Relaxed structures: SrCaTe2

The crystal structure of SrCaTe2 was changed from P4/mmm to R3m or R-3m. The composition was held, and the atoms and the lattice relaxed within each structure's symmetry.

SrCaTe2 (P4/mmm), relaxed in r2SCAN (VASP):
{"group": "P4/mmm", "cell": {"a": 4.64, "c": 6.561}, "sites": [["Ca", "1d", 0.5, 0.5, 0.5], ["Sr", "1a", 0, 0, 0], ["Te", "1b", 0, 0, 0.5], ["Te", "1c", 0.5, 0.5, 0]]}

SrCaTe2 (P4/mmm), relaxed in mBEEF (VASP):
{"group": "P4/mmm", "cell": {"a": 4.664, "c": 6.605}, "sites": [["Ca", "1d", 0.5, 0.5, 0.5], ["Sr", "1a", 0, 0, 0], ["Te", "1b", 0, 0, 0.5], ["Te", "1c", 0.5, 0.5, 0]]}

SrCaTe2 (R3m), relaxed in r2SCAN (VASP):
{"group": "R3m", "cell": {"a": 4.547, "c": 23.734}, "sites": [["Ca", "3a", 0, 0, 0.8309], ["Sr", "3a", 0, 0, 0], ["Te", "3a", 0, 0, 0.2434], ["Te", "3a", 0, 0, 0.4208]]}

SrCaTe2 (R3m), relaxed in PBEsol (VASP):
{"group": "R3m", "cell": {"a": 4.481, "c": 23.416}, "sites": [["Ca", "3a", 0, 0, 0.8309], ["Sr", "3a", 0, 0, 0], ["Te", "3a", 0, 0, 0.2434], ["Te", "3a", 0, 0, 0.4208]]}

SrCaTe2 (R-3m), relaxed in r2SCAN (VASP):
{"group": "R-3m", "cell": {"a": 4.63, "c": 22.703}, "sites": [["Ca", "3b", 0, 0, 0.5], ["Sr", "3a", 0, 0, 0], ["Te", "6c", 0, 0, 0.2458]]}

SrCaTe2 (R-3m), relaxed in PBEsol (VASP):
{"group": "R-3m", "cell": {"a": 4.565, "c": 22.375}, "sites": [["Ca", "3b", 0, 0, 0.5], ["Sr", "3a", 0, 0, 0], ["Te", "6c", 0, 0, 0.2457]]}

SrCaTe2 (R-3m), relaxed in mBEEF (VASP):
{"group": "R-3m", "cell": {"a": 4.664, "c": 22.826}, "sites": [["Ca", "3b", 0, 0, 0.5], ["Sr", "3a", 0, 0, 0], ["Te", "6c", 0, 0, 0.246]]}
